Trigonal Ca2AlTaO6 from first principles

Ca2AlTaO6 was built from Ca2BiTaO6 (R-3) by replacing Bi by Al.

How was it computed?
The geometry is from r2SCAN (our DFT code, 500 eV cutoff) under symmetry constraints. Single-point runs followed with the hybrid HSE06 (VASP). Values from PBEsol (our DFT code) and the machine-learned potential SevenNet-0 follow a separate relaxation.

Computing times, on virtual CPUs of a shared Intel Xeon server
Method | k-points | One run
r2SCAN (our DFT code) | 5×5×5 | 39 s on 1 CPU
PBEsol (our DFT code) | 5×5×5 | 24 s on 1 CPU
MS0 (VASP) | 5×5×5 | not given
r2SCAN+D3(BJ)-ATM (our DFT code) | 5×5×5 | 20 s on 1 CPU
HSE06 (VASP) | 3×3×3 | not given
HSE06+BSE (VASP) | 5×5×5 | not given
SevenNet-0 | n/a | under 1 s on 1 CPU
One run is the wall time to compute the 10-atom cell from scratch, at fixed geometry with those k-points, plus any analysis of its bands, orbitals and charges, which differs between methods. The time of a method with +BSE in its name includes its semilocal bands and screening, but not the run whose gap it borrows.

A static permittivity above about 25 can be sensitive to the pseudopotential for Ta. Programs then differ by 10 to 40%, and two that agree can share an error.

Where are the atoms?
data_Ca2AlTaO6
_symmetry_space_group_name_H-M 'R-3'
_symmetry_Int_Tables_number 148
_cell_length_a 5.408
_cell_length_b 5.408
_cell_length_c 13.157
_cell_angle_alpha 90
_cell_angle_beta 90
_cell_angle_gamma 120
loop_
_atom_site_label
_atom_site_fract_x
_atom_site_fract_y
_atom_site_fract_z
O1 0.2278 0.3264 0.0819
Ca1 0 0 0.2484
Ta1 0 0 0.5
Al1 0 0 0

Ca has 3 O at 2.35 Å; Ta has 6 O at 1.98 Å; Al has 6 O at 1.90 Å.

What does the calculation predict?
Band gap (eV): r2SCAN gives 4.68, HSE06 gives 5.74, PBEsol gives 4.19
Formation energy (eV/atom): r2SCAN gives −3.355, PBEsol gives −3.155, SevenNet-0 gives −3.102
Volume per atom (Å³): r2SCAN gives 11.11, PBEsol gives 11.05, SevenNet-0 gives 11.42
Mean static permittivity: r2SCAN gives 34.8, PBEsol gives 45.6
Harmonic-mean electron mass (m_e): r2SCAN gives 1.321, PBEsol gives 1.235
Mean electronic permittivity: r2SCAN gives 4.00, PBEsol gives 4.37

In r2SCAN the gap is indirect; the valence edge is mainly O p; the conduction edge is mainly Ta d. Excitons were added by the Bethe-Salpeter equation (HSE06+BSE, in VASP), on r2SCAN bands moved rigidly to the gap of HSE06. In tests, such excitons' binding energies lay 10 to 90% above those of published calculations. The ions are held still. In a polar crystal their screening weakens the real binding, at times severalfold if it is well under 1 eV. The equation's k-mesh and limited bands can put its refractive index 5% off, or 10% near the absorption edge. HSE06's gap is often 1 to 3 eV too narrow in a wide-gap crystal, and about 1 eV in a thin film, which puts the excitons too low by as much, and an index up to 15% too high. In HSE06+BSE, the lowest direct exciton's binding energy is 1.25 eV, the lowest bright exciton's energy is 4.99 eV and the mean refractive index at 589 nm is 2.07. The binding energy counts from the smallest direct gap, and that exciton is dark or weak.

What is known of its stability?
At 0 K, r2SCAN finds a vibration that is very soft or unstable.